Computed properties of Hg5MgSe5Te (Pmm2)

Hg5MgSe5Te was derived from Cd5ZnSe5Te (Pmm2; itself made from CdSe by substitution) by replacing Cd by Hg, then replacing Zn by Mg.

Structure relaxed by r2SCAN in the program VASP. Also run on that structure: the hybrid HSE06 (VASP). Relaxed separately: PBEsol (VASP) and the machine-learned potential PET-OMAD-S.

Computing times, on virtual CPUs of a shared AMD EPYC server
Method | k-points | One run
r2SCAN (VASP) | 6×6×2 | 4.8 min on 8 CPUs
PBEsol (VASP) | 6×6×2 | 2.1 min on 2 CPUs
SCAN (VASP) | 6×6×2 | 40 min on 4 CPUs
HSE06 (VASP) | 3×3×1 | 2.3 min on 6 CPUs
HSE12 (VASP) | 3×3×1 | 2.3 min on 6 CPUs
PET-OMAD-S | n/a | under 1 s on 1 CPU
One run is the wall time to compute the 12-atom cell from scratch, at fixed geometry with those k-points, plus any analysis of its bands, orbitals and charges, which differs between methods.

Spin-orbit coupling is left out of the properties listed below, though the crystal holds Hg and Te.

The crystal is orthorhombic (Pmm2). Its primitive cell in extended XYZ format, in Å:
12
Lattice="4.4221 0 0 0 4.4166 0 0 0 18.5346" pbc="T T T"
Mg 0 0 5.955
Se 2.211 0 1.535
Se 0 2.208 4.608
Se 0 2.208 10.908
Se 2.211 0 13.963
Se 0 2.208 17.017
Hg 0 0 0.001
Hg 2.211 2.208 3.052
Hg 2.211 2.208 9.363
Hg 0 0 12.431
Hg 2.211 2.208 15.483
Te 2.211 0 7.625

Mg has 2 Se at 2.59 and 2 Te at 2.77 Å.

Band gap (eV): r2SCAN gives 0.00, HSE06 gives 0.26, PBEsol gives 0.00
Formation energy (eV/atom): r2SCAN gives −0.396, PBEsol gives −0.320, PET-OMAD-S gives −0.323
Volume per atom (Å³): r2SCAN gives 30.17, PBEsol gives 29.55, PET-OMAD-S gives 29.40
Bulk modulus (GPa): PET-OMAD-S gives 47

It has no band gap in r2SCAN. GAM in the program VASP disagrees on the formation energy, giving −0.151 eV/atom. The hybrid HSE12 in the program VASP disagrees on the band gap, giving 0.51 eV.

At 0 K, PET-OMAD-S finds no imaginary vibration in a supercell of 48 atoms.